Relaxed structures: CaCu2GeS4

In CaCu2GeS4, every Ca atom was replaced by Sr or Ba. Each began in the structure of CaCu2GeS4, and the atoms and the lattice relaxed within its symmetry.

CaCu2GeS4 (I-42m), relaxed in HSE06 (VASP):
{"group": "I-42m", "cell": {"a": 5.911, "c": 9.531}, "sites": [["Ca", "2a", 0, 0, 0], ["Cu", "4d", 0, 0.5, 0.25], ["Ge", "2b", 0, 0, 0.5], ["S", "8i", 0.2122, 0.2122, 0.6392]]}

CaCu2GeS4 (I-42m), relaxed in PBEsol (GPAW):
{"group": "I-42m", "cell": {"a": 5.836, "c": 9.457}, "sites": [["Ca", "2a", 0, 0, 0], ["Cu", "4d", 0, 0.5, 0.25], ["Ge", "2b", 0, 0, 0.5], ["S", "8i", 0.2153, 0.2153, 0.6436]]}

CaCu2GeS4 (I-42m), relaxed in PBEsol+D3(BJ) (Quantum ESPRESSO):
{"group": "I-42m", "cell": {"a": 5.866, "c": 8.848}, "sites": [["Ca", "2a", 0, 0, 0], ["Cu", "4d", 0, 0.5, 0.25], ["Ge", "2b", 0, 0, 0.5], ["S", "8i", 0.2148, 0.2148, 0.6471]]}

CaCu2GeS4 (I-42m), relaxed in rSCAN (VASP):
{"group": "I-42m", "cell": {"a": 5.878, "c": 9.446}, "sites": [["Ca", "2a", 0, 0, 0], ["Cu", "4d", 0, 0.5, 0.25], ["Ge", "2b", 0, 0, 0.5], ["S", "8i", 0.2138, 0.2138, 0.6422]]}

SrCu2GeS4 (I-42m), relaxed in HSE06 (VASP):
{"group": "I-42m", "cell": {"a": 6.307, "c": 8.303}, "sites": [["Cu", "4d", 0, 0.5, 0.25], ["Ge", "2b", 0, 0, 0.5], ["S", "8i", 0.1997, 0.1997, 0.6572], ["Sr", "2a", 0, 0, 0]]}

SrCu2GeS4 (I-42m), relaxed in PBEsol (GPAW):
{"group": "I-42m", "cell": {"a": 6.224, "c": 8.234}, "sites": [["Cu", "4d", 0, 0.5, 0.25], ["Ge", "2b", 0, 0, 0.5], ["S", "8i", 0.2028, 0.2028, 0.662], ["Sr", "2a", 0, 0, 0]]}

SrCu2GeS4 (I-42m), relaxed in r2SCAN (VASP):
{"group": "I-42m", "cell": {"a": 6.275, "c": 8.28}, "sites": [["Cu", "4d", 0, 0.5, 0.25], ["Ge", "2b", 0, 0, 0.5], ["S", "8i", 0.2007, 0.2007, 0.6595], ["Sr", "2a", 0, 0, 0]]}

SrCu2GeS4 (I-42m), relaxed in PBEsol+D3(BJ) (Quantum ESPRESSO):
{"group": "I-42m", "cell": {"a": 6.215, "c": 7.779}, "sites": [["Cu", "4d", 0, 0.5, 0.25], ["Ge", "2b", 0, 0, 0.5], ["S", "8i", 0.2031, 0.2031, 0.6666], ["Sr", "2a", 0, 0, 0]]}

SrCu2GeS4 (I-42m), relaxed in rSCAN (VASP):
{"group": "I-42m", "cell": {"a": 6.262, "c": 8.31}, "sites": [["Cu", "4d", 0, 0.5, 0.25], ["Ge", "2b", 0, 0, 0.5], ["S", "8i", 0.2013, 0.2013, 0.6594], ["Sr", "2a", 0, 0, 0]]}

BaCu2GeS4 (I-42m), unstable to distortion according to a learned potential, relaxed in PBEsol (GPAW):
{"group": "I-42m", "cell": {"a": 6.287, "c": 8.478}, "sites": [["Ba", "2a", 0, 0, 0], ["Cu", "4d", 0, 0.5, 0.25], ["Ge", "2b", 0, 0, 0.5], ["S", "8i", 0.1969, 0.1969, 0.6642]]}

BaCu2GeS4 (I-42m), unstable to distortion according to a learned potential, relaxed in r2SCAN (VASP):
{"group": "I-42m", "cell": {"a": 6.35, "c": 8.504}, "sites": [["Ba", "2a", 0, 0, 0], ["Cu", "4d", 0, 0.5, 0.25], ["Ge", "2b", 0, 0, 0.5], ["S", "8i", 0.1952, 0.1952, 0.6611]]}

BaCu2GeS4 (I-42m), unstable to distortion according to a learned potential, relaxed in PBEsol+D3(BJ) (Quantum ESPRESSO):
{"group": "I-42m", "cell": {"a": 6.237, "c": 8.202}, "sites": [["Ba", "2a", 0, 0, 0], ["Cu", "4d", 0, 0.5, 0.25], ["Ge", "2b", 0, 0, 0.5], ["S", "8i", 0.1979, 0.1979, 0.666]]}

BaCu2GeS4 (I-42m), unstable to distortion according to a learned potential, relaxed in rSCAN (VASP):
{"group": "I-42m", "cell": {"a": 6.341, "c": 8.518}, "sites": [["Ba", "2a", 0, 0, 0], ["Cu", "4d", 0, 0.5, 0.25], ["Ge", "2b", 0, 0, 0.5], ["S", "8i", 0.1956, 0.1956, 0.6613]]}

SrCu2GeS4 (I-42m), held on the lattice of CaCu2GeS4, relaxed in HSE06 (VASP):
{"group": "I-42m", "cell": {"a": 5.911, "c": 9.531}, "sites": [["Cu", "4d", 0, 0.5, 0.25], ["Ge", "2b", 0, 0, 0.5], ["S", "8i", 0.2045, 0.2045, 0.6455], ["Sr", "2a", 0, 0, 0]]}

SrCu2GeS4 (I-42m), held on the lattice of CaCu2GeS4, relaxed in PBEsol (GPAW):
{"group": "I-42m", "cell": {"a": 5.836, "c": 9.457}, "sites": [["Cu", "4d", 0, 0.5, 0.25], ["Ge", "2b", 0, 0, 0.5], ["S", "8i", 0.2069, 0.2069, 0.6503], ["Sr", "2a", 0, 0, 0]]}

SrCu2GeS4 (I-42m), held on the lattice of CaCu2GeS4, relaxed in r2SCAN (VASP):
{"group": "I-42m", "cell": {"a": 5.901, "c": 9.378}, "sites": [["Cu", "4d", 0, 0.5, 0.25], ["Ge", "2b", 0, 0, 0.5], ["S", "8i", 0.2048, 0.2048, 0.6492], ["Sr", "2a", 0, 0, 0]]}

SrCu2GeS4 (I-42m), held on the lattice of CaCu2GeS4, relaxed in PBEsol+D3(BJ) (Quantum ESPRESSO):
{"group": "I-42m", "cell": {"a": 5.865, "c": 8.85}, "sites": [["Cu", "4d", 0, 0.5, 0.25], ["Ge", "2b", 0, 0, 0.5], ["S", "8i", 0.2064, 0.2064, 0.6546], ["Sr", "2a", 0, 0, 0]]}

SrCu2GeS4 (I-42m), held on the lattice of CaCu2GeS4, relaxed in rSCAN (VASP):
{"group": "I-42m", "cell": {"a": 5.878, "c": 9.442}, "sites": [["Cu", "4d", 0, 0.5, 0.25], ["Ge", "2b", 0, 0, 0.5], ["S", "8i", 0.2055, 0.2055, 0.649], ["Sr", "2a", 0, 0, 0]]}
